Relaxed structures: GeSi5N8

The amount of Al in GeSi5N8 was varied, by putting it in place of one Si atom (site 1 of 5) in cells of 28 and 14 atoms. In each cell the atoms and the lattice relaxed.

Al substituting for Si (site 1 of 5) in GeSi5N8 (Pm), 10% Al, spin-polarized, relaxed in PBEsol (VASP):
28
Lattice="0 -5.9015 0 7.7349 0 -0.0063 -3.8729 2.9508 6.7221" pbc="T T T"
N 5.308 -2.951 0.193
N 5.312 0 0.212
Si 5.273 -4.422 1.155
Si 5.273 -1.48 1.155
Si 2.222 -4.437 1.524
Si 2.222 -1.465 1.524
N 1.382 -2.951 2.007
N 1.392 0 2.02
N -1.046 -4.425 2.214
N 3.85 -4.403 2.165
N -1.046 -1.477 2.214
N 3.85 -1.499 2.165
Si -0.224 -2.951 2.731
Si -0.211 0 2.722
Ge 4.081 -1.477 3.988
Ge 4.081 1.477 3.988
N 0.061 0 4.421
N -0.02 -2.951 4.485
N 4.978 -2.951 4.525
N 4.926 0 4.487
N 2.398 -1.49 4.734
N 2.398 1.49 4.734
Si 1.582 -2.951 5.189
Si 1.605 0 5.164
Si -1.393 -2.951 5.601
Al -1.358 0 5.586
N -1.414 -1.54 6.559
N -1.414 1.54 6.559

Al substituting for Si (site 1 of 5) in GeSi5N8 (Pm), 20% Al, spin-polarized, relaxed in PBEsol (VASP):
14
Lattice="0 2.9597 0 -3.9243 0 6.8074 3.8433 0 6.7608" pbc="T T T"
N -1.062 1.48 2.235
Si -0.222 0 2.745
N 0.039 0 4.464
N 2.398 1.48 4.807
Si 1.587 0 5.234
Al -1.393 0 5.649
N -1.457 1.48 6.67
N 1.388 0 6.991
Si 1.348 1.48 7.953
Si -1.713 1.48 8.329
N -2.544 0 8.837
N -0.079 1.48 8.974
Ge 0.136 1.48 10.807
N 1.009 0 11.284
